Relaxed structures: ZrRuCo5Ge6

In ZrRuCo5Ge6, every Ru atom was replaced by Ir or Pt. Each began in the structure of ZrRuCo5Ge6, and the atoms and the lattice relaxed within its symmetry.

ZrRuCo5Ge6 (Cmm2), unstable to distortion according to a learned potential, relaxed in PBE (CP2K):
{"group": "Cmm2", "cell": {"a": 5.07, "b": 9.07, "c": 7.843}, "sites": [["Co", "2b", 0, 0.5, 0.2502], ["Co", "4c", 0.25, 0.25, 0.2508], ["Co", "4c", 0.25, 0.25, 0.7507], ["Ge", "2a", 0, 0, 0.3368], ["Ge", "2a", 0, 0, 0.6561], ["Ge", "4e", 0, 0.3274, 0.0047], ["Ge", "4e", 0, 0.3287, 0.4975], ["Ru", "2b", 0, 0.5, 0.7524], ["Zr", "2a", 0, 0, 0.997]]}

ZrIrCo5Ge6 (Cmm2), unstable to distortion according to a learned potential, relaxed in PBE (CP2K):
{"group": "Cmm2", "cell": {"a": 5.11, "b": 9.036, "c": 7.842}, "sites": [["Co", "2b", 0, 0.5, 0.2499], ["Co", "4c", 0.25, 0.25, 0.2508], ["Co", "4c", 0.25, 0.25, 0.7499], ["Ge", "2a", 0, 0, 0.3367], ["Ge", "2a", 0, 0, 0.6573], ["Ge", "4e", 0, 0.3261, 0.0057], ["Ge", "4e", 0, 0.3268, 0.4962], ["Ir", "2b", 0, 0.5, 0.7526], ["Zr", "2a", 0, 0, 0.9984]]}

ZrPtCo5Ge6 (Cmm2), unstable to distortion according to a learned potential, relaxed in PBE (CP2K):
{"group": "Cmm2", "cell": {"a": 5.141, "b": 9.015, "c": 7.891}, "sites": [["Co", "2b", 0, 0.5, 0.2493], ["Co", "4c", 0.25, 0.25, 0.2506], ["Co", "4c", 0.25, 0.25, 0.7509], ["Ge", "2a", 0, 0, 0.3374], ["Ge", "2a", 0, 0, 0.6588], ["Ge", "4e", 0, 0.3224, 0.4932], ["Ge", "4e", 0, 0.3247, 0.0075], ["Pt", "2b", 0, 0.5, 0.7486], ["Zr", "2a", 0, 0, 0.0013]]}
